Relaxed structures: Rh2AsSb

Films of Rh2AsSb with (001) faces were cut to different thicknesses. Each has the bulk's composition, and bare surfaces. Indices refer to the conventional cell of the ordered crystal (P21/c). The in-plane lattice was held at the bulk's, and all atoms relaxed.

Rh2AsSb (P21/c), relaxed in PBEsol:
{"group": "P2_1/c", "cell": {"a": 7.46, "b": 6.237, "c": 5.769, "beta": 90.23}, "sites": [["As", "4e", 0.12, 0.0819, 0.3052], ["Rh", "4e", 0.1113, 0.6897, 0.5021], ["Rh", "4e", 0.3546, 0.1997, 0.0087], ["Sb", "4e", 0.3749, 0.5973, 0.199]]}

The (001) surface of Rh2AsSb (P21/c), 5.8 Å film, relaxed in r2SCAN:
16
Lattice="7.4866 0 0 0 6.3104 0 0 0 18.1814" pbc="T T F"
Sb 4.569 2.507 6.478
As 0.722 2.781 6.498
Rh 2.358 1.459 7.543
Rh 0.58 4.922 7.631
Rh 6.65 1.373 7.702
Rh 4.883 4.843 7.801
Sb 2.722 3.787 8.722
As 6.542 3.569 8.856
As 0.888 0.414 9.326
Sb 4.708 0.632 9.459
Rh 2.546 1.687 10.38
Rh 0.779 4.529 10.479
Rh 6.849 1.767 10.55
Rh 5.072 4.614 10.638
Sb 2.86 5.662 11.704
As 6.708 5.936 11.683

The (001) surface of Rh2AsSb (P21/c), 5.8 Å film, relaxed in PBEsol:
16
Lattice="7.4601 0 0 0 6.2372 0 0 0 18.1814" pbc="T T F"
Sb 4.569 2.459 6.533
As 0.733 2.745 6.544
Rh 2.365 1.407 7.594
Rh 0.578 4.908 7.629
Rh 6.643 1.288 7.7
Rh 4.898 4.839 7.784
Sb 2.727 3.788 8.719
As 6.527 3.514 8.823
As 0.876 0.395 9.358
Sb 4.676 0.669 9.463
Rh 2.505 1.721 10.397
Rh 0.761 4.407 10.481
Rh 6.825 1.79 10.552
Rh 5.038 4.526 10.588
Sb 2.835 5.577 11.648
As 6.67 5.864 11.638

The (001) surface of Rh2AsSb (P21/c), 8.7 Å film, relaxed in r2SCAN:
24
Lattice="7.4866 0 0 0 6.3104 0 0 0 21.0661" pbc="T T F"
Sb 4.638 2.419 6.485
As 0.792 2.827 6.544
Rh 2.401 1.446 7.678
Rh 4.954 4.822 7.693
Rh 0.63 4.979 7.716
Rh 6.784 1.354 7.751
Sb 2.785 3.835 8.667
As 6.553 3.573 8.827
Sb 4.615 0.595 9.206
As 0.916 0.482 9.445
Rh 2.689 1.905 10.497
Rh 0.827 4.434 10.497
Rh 6.591 1.876 10.569
Rh 4.729 4.406 10.569
As 6.502 5.828 11.621
Sb 2.803 5.715 11.86
As 0.865 2.737 12.239
Sb 4.633 2.476 12.399
Rh 6.788 1.331 13.35
Rh 0.634 4.957 13.315
Rh 2.464 1.489 13.373
Rh 5.017 4.864 13.389
As 6.626 3.483 14.522
Sb 2.78 3.891 14.581

The (001) surface of Rh2AsSb (P21/c), 8.7 Å film, relaxed in PBEsol:
24
Lattice="7.4601 0 0 0 6.2372 0 0 0 21.0661" pbc="T T F"
Sb 4.625 2.386 6.535
As 0.773 2.785 6.594
Rh 2.391 1.39 7.705
Rh 4.975 4.809 7.686
Rh 0.612 4.957 7.722
Rh 6.745 1.268 7.764
Sb 2.783 3.815 8.65
As 6.533 3.519 8.821
Sb 4.585 0.599 9.243
As 0.912 0.48 9.479
Rh 2.664 1.928 10.517
Rh 4.728 4.309 10.549
Rh 0.821 4.36 10.48
Rh 6.571 1.877 10.586
As 6.48 5.758 11.587
Sb 2.807 5.639 11.823
As 0.859 2.718 12.245
Sb 4.609 2.422 12.416
Rh 6.78 1.28 13.344
Rh 0.647 4.969 13.302
Rh 2.417 1.428 13.38
Rh 5.001 4.847 13.361
As 6.619 3.452 14.472
Sb 2.767 3.852 14.531

The (001) surface of Rh2AsSb (P21/c), 11.5 Å film, relaxed in r2SCAN:
32
Lattice="7.4866 0 0 0 6.3104 0 0 0 23.9507" pbc="T T F"
Sb 4.598 2.367 6.385
As 0.836 2.839 6.489
Rh 2.347 1.422 7.711
Rh 4.911 4.769 7.703
Rh 0.67 4.98 7.744
Rh 6.817 1.451 7.765
Sb 2.774 3.786 8.674
As 6.563 3.597 8.832
Sb 4.621 0.63 9.071
As 0.864 0.484 9.429
Rh 2.67 1.878 10.557
Rh 6.587 1.858 10.625
Rh 0.754 4.419 10.567
Rh 4.827 4.454 10.563
Sb 2.806 5.717 11.655
As 6.502 5.831 11.685
Sb 4.601 2.562 12.296
As 0.904 2.676 12.266
Rh 0.82 5.014 13.326
Rh 2.58 1.298 13.388
Rh 6.652 1.264 13.384
Rh 4.737 5.033 13.393
As 6.542 3.639 14.521
Sb 2.785 3.785 14.88
As 0.844 0.441 15.119
Sb 4.632 0.631 15.277
Rh 2.495 1.613 16.248
Rh 6.737 1.825 16.207
Rh 0.589 4.607 16.186
Rh 5.06 4.578 16.239
As 6.571 5.994 17.462
Sb 2.809 5.523 17.565

The (001) surface of Rh2AsSb (P21/c), 11.5 Å film, relaxed in PBEsol:
32
Lattice="7.4601 0 0 0 6.2372 0 0 0 23.9507" pbc="T T F"
Sb 4.617 2.378 6.496
As 0.796 2.785 6.583
Rh 6.761 1.266 7.739
Rh 2.381 1.373 7.723
Rh 4.968 4.795 7.705
Rh 0.631 4.96 7.75
Sb 2.78 3.789 8.659
As 6.55 3.495 8.805
Sb 4.603 0.637 9.188
As 0.874 0.488 9.463
Rh 0.756 4.337 10.549
Rh 4.806 4.367 10.542
Rh 2.644 1.929 10.573
Rh 6.581 1.887 10.644
Sb 2.792 5.644 11.635
As 6.482 5.767 11.646
Sb 4.588 2.526 12.316
As 0.899 2.648 12.305
Rh 0.8 5.006 13.307
Rh 2.575 1.249 13.408
Rh 6.624 1.219 13.402
Rh 4.737 5.048 13.378
As 6.506 3.606 14.488
Sb 2.777 3.755 14.762
As 0.831 0.377 15.146
Sb 4.6 0.671 15.291
Rh 2.413 1.676 16.246
Rh 6.749 1.841 16.201
Rh 0.619 4.385 16.212
Rh 5 4.491 16.228
As 6.584 5.904 17.368
Sb 2.764 5.497 17.454

The (001) surface of Rh2AsSb (P21/c), 14.4 Å film, relaxed in r2SCAN:
40
Lattice="7.4866 0 0 0 6.3104 0 0 0 26.8353" pbc="T T F"
Sb 4.616 2.44 6.398
As 0.809 2.883 6.505
Rh 6.81 1.425 7.724
Rh 2.359 1.454 7.658
Rh 4.912 4.806 7.717
Rh 0.653 5.022 7.762
Sb 2.763 3.809 8.665
As 6.562 3.594 8.815
Sb 4.612 0.666 9.065
As 0.885 0.534 9.401
Rh 2.684 1.932 10.586
Rh 6.593 1.894 10.633
Rh 0.776 4.405 10.615
Rh 4.802 4.459 10.587
Sb 2.787 5.75 11.639
As 6.522 5.853 11.634
Sb 4.629 2.537 12.269
As 0.874 2.655 12.258
Rh 6.625 1.241 13.439
Rh 2.586 1.294 13.443
Rh 4.809 5.016 13.392
Rh 0.77 5.07 13.396
As 6.521 3.656 14.577
Sb 2.766 3.773 14.566
As 0.873 0.457 15.202
Sb 4.608 0.56 15.196
Rh 2.593 1.851 16.248
Rh 6.619 1.905 16.221
Rh 0.802 4.416 16.202
Rh 4.711 4.378 16.25
As 6.51 5.776 17.435
Sb 2.784 5.644 17.77
As 0.833 2.716 18.021
Sb 4.632 2.501 18.17
Rh 6.743 1.289 19.073
Rh 2.483 1.505 19.119
Rh 0.585 4.886 19.112
Rh 5.036 4.856 19.178
As 6.587 3.428 20.331
Sb 2.779 3.87 20.437

The (001) surface of Rh2AsSb (P21/c), 14.4 Å film, relaxed in PBEsol:
40
Lattice="7.4601 0 0 0 6.2372 0 0 0 26.8353" pbc="T T F"
Sb 4.623 2.41 6.491
As 0.787 2.818 6.59
Rh 6.761 1.278 7.722
Rh 2.382 1.397 7.697
Rh 4.966 4.804 7.718
Rh 0.626 4.983 7.781
Sb 2.777 3.8 8.664
As 6.548 3.506 8.816
Sb 4.598 0.656 9.17
As 0.884 0.528 9.45
Rh 2.659 1.957 10.601
Rh 0.77 4.338 10.6
Rh 4.786 4.374 10.573
Rh 6.579 1.908 10.659
Sb 2.778 5.669 11.634
As 6.499 5.78 11.626
Sb 4.608 2.494 12.294
As 0.872 2.629 12.295
Rh 0.763 5.027 13.375
Rh 4.799 4.99 13.378
Rh 2.57 1.247 13.457
Rh 6.606 1.21 13.46
As 6.497 3.608 14.54
Sb 2.761 3.743 14.541
As 0.871 0.457 15.209
Sb 4.591 0.569 15.202
Rh 6.599 1.9 16.235
Rh 0.791 4.329 16.176
Rh 4.71 4.28 16.234
Rh 2.583 1.863 16.262
As 6.485 5.709 17.385
Sb 2.772 5.581 17.665
As 0.821 2.732 18.02
Sb 4.593 2.438 18.172
Rh 6.743 1.254 19.054
Rh 2.403 1.433 19.118
Rh 4.987 4.84 19.138
Rh 0.608 4.959 19.113
As 6.582 3.42 20.246
Sb 2.746 3.827 20.345
